Cubic NaLaAuSb from first principles

This crystal was built from NaLaAuBi (F-43m) by replacing Bi by Sb.

We optimised the atoms and lattice with plane-wave r2SCAN in VASP, keeping the symmetry. For comparison we relaxed it with PBEsol (VASP).

Computing times, on virtual CPUs of a shared Intel Xeon server
Method | k-points | One run
r2SCAN (VASP) | 6×6×6 | not given
PBEsol (VASP) | 6×6×6 | not given
MGGAC (VASP) | 6×6×6 | not given
SCAN (GPAW) | 6×6×6 | 6.9 min on 2 CPUs
HSE06 (VASP) | 4×4×4 | not given
HSEsol (VASP) | 4×4×4 | not given
One run is the wall time to compute the 4-atom cell from scratch, at fixed geometry with those k-points, plus any analysis of its bands, orbitals and charges, which differs between methods.

Spin-orbit coupling is left out of the properties listed below, though the crystal holds Sb. For the thermal conductivity, force constants were fitted to randomly displaced supercells, with k-meshes of their own, for the phonons' Boltzmann equation with three-phonon, four-phonon and isotope scattering. The crystal is perfect, ordered and at its 0 K volume, and conduction and scattering by electrons are left out. With r2SCAN or PBEsol, half of about 90 measured crystals came within a fifth and nine in ten within a factor of 2, not counting the softest and most anharmonic, for which no value is given. Heat that tunnels between modes is added, by Wigner's formula. Where no program gave Born charges under r2SCAN, PBEsol's were used, which in eleven tests changed a value by up to 4%. Where vibrations are sensitive to thermal motion, as here, PBEsol has typically come out a sixth too low. A learned potential lacks long-range dipole forces, and is typically 10 to 25% from DFT.

Band gap (eV): r2SCAN gives 0.47, PBEsol gives 0.22
Formation energy (eV/atom): r2SCAN gives −0.885, PBEsol gives −0.712
Volume per atom (Å³): r2SCAN gives 26.82, PBEsol gives 25.70
Mean lattice thermal conductivity at 300 K (W/(m K)): r2SCAN gives 0.56, PBEsol gives 0.57

In r2SCAN the gap is indirect; the valence edge is mainly Sb p and Au s; the conduction edge is mainly La d and Au p.

At 0 K, PBEsol finds no imaginary vibration at the zone centre.

data_NaLaAuSb
_symmetry_space_group_name_H-M 'F-43m'
_symmetry_Int_Tables_number 216
_cell_length_a 7.543
_cell_length_b 7.543
_cell_length_c 7.543
_cell_angle_alpha 90
_cell_angle_beta 90
_cell_angle_gamma 90
loop_
_atom_site_label
_atom_site_fract_x
_atom_site_fract_y
_atom_site_fract_z
Na1 0 0 0
La1 0 0 0.5
Au1 0.25 0.25 0.25
Sb1 0.25 0.25 0.75